Relaxed structures: MnSO4

The amount of N in MnSO4 was varied, by putting it in place of one O atom (3-fold site) in cells of 36 and 12 atoms. In each cell the atoms and the lattice relaxed.

MnSO4 (Cmcm), spin-polarized, relaxed in PBEsol (Quantum ESPRESSO):
{"group": "Cmcm", "cell": {"a": 5.279, "b": 8.073, "c": 6.781}, "sites": [["Mn", "4a", 0, 0, 0], ["O", "8f", 0, 0.2502, 0.5687], ["O", "8g", 0.2321, 0.4599, 0.75], ["S", "4c", 0, 0.3505, 0.75]]}

N substituting for O (3-fold site) in MnSO4 (Cmcm), 4.17% N, spin-polarized, relaxed in PBEsol (Quantum ESPRESSO):
36
Lattice="0.0344 -8.0173 -0.0015 -2.6537 4.0185 -6.6989 5.2808 -0.0234 -6.7027" pbc="T T T"
O 2.635 2.004 -12.968
O 1.406 0.32 -11.737
S 2.632 1.197 -11.73
O 2.619 2.008 -10.501
Mn 2.773 -3.986 -10.12
O -0.016 2.005 -9.65
O 2.691 -2.009 -9.561
O 1.307 -4.341 -8.462
O 4.094 -4.355 -8.367
O 1.478 -0.293 -8.362
S 0.027 2.817 -8.427
O -1.181 3.722 -8.397
S 2.68 -1.201 -8.328
O 3.937 -0.352 -8.296
O 0.037 2.011 -7.194
O 2.639 -2.013 -7.104
Mn 2.597 -4.027 -6.694
Mn 0.027 -0.005 -6.706
Mn -2.507 -3.987 -6.63
O -0.005 -1.993 -6.264
O 2.668 -6.033 -6.243
O 3.817 -7.779 -5.016
S 2.65 -6.846 -5.016
N -1.375 -3.667 -5.032
O 1.195 -3.698 -5.038
S -0.068 -2.828 -5.035
O -1.429 0.337 -5.026
O 1.344 0.342 -5.014
O 2.672 -6.033 -3.787
O -0.002 -2.008 -3.793
Mn 2.615 -4.02 -3.386
Mn 0.002 -0.034 -3.338
O 0.019 -6.035 -2.9
S 0.024 -5.226 -1.671
O 1.26 -4.355 -1.67
O 0.021 -6.04 -0.442

N substituting for O (3-fold site) in MnSO4 (Cmcm), 12.5% N, spin-polarized, relaxed in PBEsol (Quantum ESPRESSO):
12
Lattice="2.6812 -3.9884 0 2.5939 3.9327 0 0 0 6.5558" pbc="T T T"
Mn 0.059 0.004 0.076
O 2.594 1.974 0.402
N 1.22 0.309 1.639
O 3.755 0.251 1.639
S 2.525 1.138 1.639
O 2.594 1.974 2.876
Mn 0.059 0.004 3.202
O 2.671 -2.024 3.689
S 2.705 -1.212 4.917
O 3.991 -0.395 4.917
O 1.532 -0.277 4.917
O 2.671 -2.024 6.144
